Relaxed structures: Cu2SO5

In Cu2SO5, a fraction x of the S atoms was replaced by Se. Every composition used one cell of 16 atoms with 2 of these sites, and the atoms and the lattice relaxed.

Cu2SO5 (C2/m), relaxed in PBE (Quantum ESPRESSO):
{"group": "C2/m", "cell": {"a": 9.576, "b": 6.489, "c": 7.925, "beta": 124.32}, "sites": [["Cu", "4e", 0.25, 0.25, 0], ["Cu", "4i", 0.0832, 0, 0.2153], ["O", "4i", 0.1511, 0, 0.0136], ["O", "4i", 0.1908, 0.5, 0.5399], ["O", "4i", 0.2001, 0.5, 0.2343], ["O", "8j", 0.019, 0.309, 0.7585], ["S", "4i", 0.094, 0.5, 0.3132]]}
